Relaxed structures: IrRh3

In IrRh3, every Rh atom was replaced by Ni, Ru or Pt. Each began in the structure of IrRh3, and the atoms and the lattice relaxed within its symmetry.

IrRh3 (Pm-3m), relaxed in AM05 (VASP):
{"group": "Pm-3m", "cell": {"a": 3.783}, "sites": [["Ir", "1a", 0, 0, 0], ["Rh", "3c", 0, 0.5, 0.5]]}

IrRh3 (Pm-3m), relaxed in vdW-DF3-opt1 (Quantum ESPRESSO):
{"group": "Pm-3m", "cell": {"a": 3.811}, "sites": [["Ir", "1a", 0, 0, 0], ["Rh", "3c", 0, 0.5, 0.5]]}

IrRh3 (Pm-3m), relaxed in r2SCAN+rVV10 (our DFT code):
{"group": "Pm-3m", "cell": {"a": 3.799}, "sites": [["Ir", "1a", 0, 0, 0], ["Rh", "3c", 0, 0.5, 0.5]]}

IrNi3 (Pm-3m), relaxed in r2SCAN (our DFT code):
{"group": "Pm-3m", "cell": {"a": 3.576}, "sites": [["Ir", "1a", 0, 0, 0], ["Ni", "3c", 0, 0.5, 0.5]]}

IrNi3 (Pm-3m), relaxed in PBEsol (our DFT code):
{"group": "Pm-3m", "cell": {"a": 3.566}, "sites": [["Ir", "1a", 0, 0, 0], ["Ni", "3c", 0, 0.5, 0.5]]}

IrNi3 (Pm-3m), relaxed in AM05 (VASP):
{"group": "Pm-3m", "cell": {"a": 3.559}, "sites": [["Ir", "1a", 0, 0, 0], ["Ni", "3c", 0, 0.5, 0.5]]}

IrNi3 (Pm-3m), relaxed in r2SCAN+rVV10 (our DFT code):
{"group": "Pm-3m", "cell": {"a": 3.565}, "sites": [["Ir", "1a", 0, 0, 0], ["Ni", "3c", 0, 0.5, 0.5]]}

IrRu3 (Pm-3m), relaxed in AM05 (VASP):
{"group": "Pm-3m", "cell": {"a": 3.774}, "sites": [["Ir", "1a", 0, 0, 0], ["Ru", "3c", 0, 0.5, 0.5]]}

IrRu3 (Pm-3m), relaxed in r2SCAN+rVV10 (our DFT code):
{"group": "Pm-3m", "cell": {"a": 3.788}, "sites": [["Ir", "1a", 0, 0, 0], ["Ru", "3c", 0, 0.5, 0.5]]}

IrPt3 (Pm-3m), relaxed in AM05 (VASP):
{"group": "Pm-3m", "cell": {"a": 3.885}, "sites": [["Ir", "1a", 0, 0, 0], ["Pt", "3c", 0, 0.5, 0.5]]}

IrPt3 (Pm-3m), held on the lattice of IrRh3, relaxed in r2SCAN (our DFT code):
{"group": "Pm-3m", "cell": {"a": 3.81}, "sites": [["Ir", "1a", 0, 0, 0], ["Pt", "3c", 0, 0.5, 0.5]]}

IrPt3 (Pm-3m), held on the lattice of IrRh3, relaxed in PBEsol (our DFT code):
{"group": "Pm-3m", "cell": {"a": 3.792}, "sites": [["Ir", "1a", 0, 0, 0], ["Pt", "3c", 0, 0.5, 0.5]]}

IrPt3 (Pm-3m), held on the lattice of IrRh3, relaxed in AM05 (VASP):
{"group": "Pm-3m", "cell": {"a": 3.783}, "sites": [["Ir", "1a", 0, 0, 0], ["Pt", "3c", 0, 0.5, 0.5]]}

IrPt3 (Pm-3m), held on the lattice of IrRh3, relaxed in r2SCAN+rVV10 (our DFT code):
{"group": "Pm-3m", "cell": {"a": 3.799}, "sites": [["Ir", "1a", 0, 0, 0], ["Pt", "3c", 0, 0.5, 0.5]]}
